YAgOS (R-3m)

This crystal was modelled from YAgOSe (R-3m) by replacing Se by S.

The geometry is from HSE06 (our DFT code, 420 eV cutoff) under symmetry constraints. Single-point runs followed with G0W0@HSE06 (VASP) and the hybrid DSH+SOC (our DFT code). Values from r2SCAN (our DFT code) follow a separate relaxation.

Computing times, on virtual CPUs of a shared AMD EPYC server
Method | k-points | One run
HSE06 (our DFT code) | 6×6×6 | 36 s on 4 CPUs
r2SCAN (our DFT code) | 8×8×8 | 60 s on 1 CPU
mBJ (VASP) | 8×8×8 | not given
TASK (VASP) | 8×8×8 | not given
DSH+SOC (our DFT code) | 4×4×4 | 3.8 min on 4 CPUs
G0W0@HSE06 (VASP) | 3×3×3 | not given
evGW0@r2SCAN (VASP) | 3×3×3 | not given
One run is the wall time to compute the 8-atom cell from scratch, at fixed geometry with those k-points, plus any analysis of its bands, orbitals and charges, which differs between methods. One run of DSH+SOC (our DFT code) leaves out the run for its permittivity. Semilocal runs correct the energies, forces and stresses of HSE06 (our DFT code) for a coarse k-mesh, and a single run's time leaves them out.

The G0W0@HSE06 gap is rough, as its basis and k-mesh aren't fully converged. The formation energy's elemental references include the S8 molecule. DSH is the doubly screened hybrid on PBE, with full exact exchange at short range, a share 1/ε∞ at long range, and a range that follows from the valence electrons' density. By the cell's electronic permittivity in r2SCAN, 1/ε∞ is 17.2%.

The crystal is trigonal (R-3m). Its primitive cell in extended XYZ format, in Å:
8
Lattice="1.9562 3.3883 0 -1.9562 3.3883 0 0 -2.2588 10.4872" pbc="T T T"
O 0 0 9.651
O 0 4.518 0.836
S 0 0 3.188
S 0 4.518 7.299
Y 0 2.259 1.384
Y 0 2.259 9.103
Ag 0 0 6.105
Ag 0 4.518 4.382

Y has 4 O at 2.22 to 2.32 and 3 S at 2.89 Å.

At 0 K, HSE06 finds no imaginary vibration at the zone centre.

Band gap (eV): HSE06 gives 2.08, G0W0@HSE06 gives 2.34, r2SCAN gives 1.40, DSH+SOC gives 2.58
Formation energy (eV/atom): HSE06 gives −2.106, r2SCAN gives −2.195
Volume per atom (Å³): HSE06 gives 17.38, r2SCAN gives 17.39
Harmonic-mean electron mass (m_e): r2SCAN gives 0.446
Harmonic-mean hole mass (m_e): r2SCAN gives 1.43
Highest TO phonon at Γ (cm⁻¹): HSE06 gives 498, r2SCAN gives 488

In HSE06 the gap is direct. The self-consistent evGW0@r2SCAN in the program VASP gives a band gap of 2.10 eV. TASK in the program VASP disagrees on the harmonic-mean electron mass, giving 0.608 m_e.